Relaxed structures: V5Mn4Cu

Hydrostatic pressure was applied to V5Mn4Cu. The atoms and the lattice relaxed at each pressure.

V5Mn4Cu (P4/mmm), at 3 GPa, relaxed in r2SCAN (VASP):
{"group": "P4/mmm", "cell": {"a": 2.859, "c": 14.325}, "sites": [["Cu", "1d", 0.5, 0.5, 0.5], ["Mn", "2h", 0.5, 0.5, 0.0989], ["Mn", "2h", 0.5, 0.5, 0.2983], ["V", "1a", 0, 0, 0], ["V", "2g", 0, 0, 0.1976], ["V", "2g", 0, 0, 0.3929]]}

V5Mn4Cu (P4/mmm), at 3 GPa, relaxed in PBEsol (Quantum ESPRESSO):
{"group": "P4/mmm", "cell": {"a": 2.833, "c": 14.291}, "sites": [["Cu", "1d", 0.5, 0.5, 0.5], ["Mn", "2h", 0.5, 0.5, 0.0985], ["Mn", "2h", 0.5, 0.5, 0.2968], ["V", "1a", 0, 0, 0], ["V", "2g", 0, 0, 0.1971], ["V", "2g", 0, 0, 0.3918]]}

V5Mn4Cu (P4/mmm), at 6 GPa, relaxed in r2SCAN (VASP):
{"group": "P4/mmm", "cell": {"a": 2.848, "c": 14.263}, "sites": [["Cu", "1d", 0.5, 0.5, 0.5], ["Mn", "2h", 0.5, 0.5, 0.0989], ["Mn", "2h", 0.5, 0.5, 0.2984], ["V", "1a", 0, 0, 0], ["V", "2g", 0, 0, 0.1978], ["V", "2g", 0, 0, 0.3931]]}

V5Mn4Cu (P4/mmm), at 6 GPa, relaxed in PBEsol (Quantum ESPRESSO):
{"group": "P4/mmm", "cell": {"a": 2.823, "c": 14.226}, "sites": [["Cu", "1d", 0.5, 0.5, 0.5], ["Mn", "2h", 0.5, 0.5, 0.0986], ["Mn", "2h", 0.5, 0.5, 0.2971], ["V", "1a", 0, 0, 0], ["V", "2g", 0, 0, 0.1973], ["V", "2g", 0, 0, 0.3921]]}

V5Mn4Cu (P4/mmm), at 9 GPa, relaxed in r2SCAN (VASP):
{"group": "P4/mmm", "cell": {"a": 2.838, "c": 14.204}, "sites": [["Cu", "1d", 0.5, 0.5, 0.5], ["Mn", "2h", 0.5, 0.5, 0.099], ["Mn", "2h", 0.5, 0.5, 0.2985], ["V", "1a", 0, 0, 0], ["V", "2g", 0, 0, 0.1979], ["V", "2g", 0, 0, 0.3934]]}

V5Mn4Cu (P4/mmm), at 9 GPa, relaxed in PBEsol (Quantum ESPRESSO):
{"group": "P4/mmm", "cell": {"a": 2.814, "c": 14.164}, "sites": [["Cu", "1d", 0.5, 0.5, 0.5], ["Mn", "2h", 0.5, 0.5, 0.0987], ["Mn", "2h", 0.5, 0.5, 0.2973], ["V", "1a", 0, 0, 0], ["V", "2g", 0, 0, 0.1975], ["V", "2g", 0, 0, 0.3925]]}
